Ti3PtS8 (P-3m1)

This crystal was modelled from Hf3PtSe8 (P-3m1; itself made from HfSe2 by substitution) by replacing Se by S, then replacing Hf by Ti.

The geometry is from HSE06+D3 (VASP, 450 eV cutoff) under symmetry constraints. Values from r2SCAN+D3(BJ) (VASP) and rev-vdW-DF2 (VASP) follow a separate relaxation.

Computing times, on virtual CPUs of a shared AMD EPYC server
Method | k-points | One run
HSE06+D3 (VASP) | 5×5×1 | 6.1 min on 16 CPUs
rev-vdW-DF2 (VASP) | 10×10×2 | 5 min on 8 CPUs
r2SCAN+D3(BJ) (VASP) | 10×10×2 | 5.6 min on 2 CPUs
One run is the wall time to compute the 12-atom cell from scratch, at fixed geometry with those k-points, plus any analysis of its bands, orbitals and charges, which differs between methods. Semilocal runs correct the energies, forces and stresses of HSE06+D3 (VASP) for a coarse k-mesh, and a single run's time leaves them out.

Spin-orbit coupling is left out of the properties listed below, though the crystal holds Pt. The formation energy's elemental references include the S8 molecule. HSE06+D3 (VASP): In tests on layered crystals, this functional mostly had a layer's own lattice within 1%, but put the layers 2 to 3% too far apart. The HSE06+D3 k-mesh is coarse, which can put its gap about 0.05 eV off. The density of states is a broadened average over interpolated bands, and can be 20% or more from the value at the Fermi level itself.

data_Ti3PtS8
_symmetry_space_group_name_H-M 'P-3m1'
_symmetry_Int_Tables_number 164
_cell_length_a 3.428
_cell_length_b 3.428
_cell_length_c 22.956
_cell_angle_alpha 90
_cell_angle_beta 90
_cell_angle_gamma 120
loop_
_atom_site_label
_atom_site_fract_x
_atom_site_fract_y
_atom_site_fract_z
S1 0.6667 0.3333 0.1859
S2 0.3333 0.6667 0.0553
S3 0.6667 0.3333 0.4396
S4 0.3333 0.6667 0.3066
Ti1 0 0 0.2462
Ti2 0 0 0.5
Pt1 0 0 0

Method | Band gap (eV) | Formation energy (eV/atom) | Volume per atom (Å³) | Density of states within 0.4 eV of E_F (states/eV per atom)
HSE06+D3 | 0.80 | n/a | 19.46 | n/a
r2SCAN+D3(BJ) | 0.28 | −1.304 | 19.13 | n/a
rev-vdW-DF2 | 0.00 | −1.214 | 18.88 | 0.25

In HSE06+D3 the gap is indirect; the valence edge is mainly S p.